Trigonal In4Al4AsP3Sb4 from first principles

In4Al4AsP3Sb4 was derived from InGaAsSb (R3m; itself made from InGaSb2 by substitution) by replacing Ga by Al, then replacing 75% of the As by P in an ordered pattern.

How was it computed?
PBE: plane-wave DFT (VASP), gave the structure
SevenNet-l3i5+D3(BJ): machine-learned potential, relaxed for itself
r2SCAN: meta-GGA DFT (VASP), at the PBE geometry

Computing times, on virtual CPUs of a shared server
Method | k-points | One run
PBE (VASP) | 3×3×3 | 7.3 min on 1 CPU
r2SCAN (VASP) | 3×3×3 | 7.7 min on 2 CPUs
SevenNet-l3i5+D3(BJ) | n/a | under 1 s on 1 CPU
One run is the wall time to compute the 16-atom cell from scratch, at fixed geometry with those k-points, plus any analysis of its bands, orbitals and charges, which differs between methods.

The formation energy's elemental references include orthorhombic P.

Where are the atoms?
data_In4Al4AsP3Sb4
_symmetry_space_group_name_H-M 'R3m'
_symmetry_Int_Tables_number 160
_cell_length_a 8.67
_cell_length_b 8.67
_cell_length_c 21.106
_cell_angle_alpha 90
_cell_angle_beta 90
_cell_angle_gamma 120
loop_
_atom_site_label
_atom_site_fract_x
_atom_site_fract_y
_atom_site_fract_z
Al1 0 0 0.0043
Al2 0.5003 0.0005 0.0075
As1 0 0 0.1205
P1 0.0002 0.5001 0.1204
In1 0.3391 0.1696 0.1605
In2 0 0 0.4933
Sb1 0.3323 0.1662 0.2958
Sb2 0 0 0.6293

What is known of its stability?
At 0 K, SevenNet-l3i5+D3(BJ) finds no imaginary vibration at the zone centre.

What does the calculation predict?
Band gap (eV): PBE gives 0.02, r2SCAN gives 0.36
Formation energy (eV/atom): PBE gives −0.224, SevenNet-l3i5+D3(BJ) gives −0.180
Volume per atom (Å³): PBE gives 28.62, SevenNet-l3i5+D3(BJ) gives 27.84
Bulk modulus (GPa): SevenNet-l3i5+D3(BJ) gives 56

The PBE gap is so narrow that the bands may be crossed or inverted.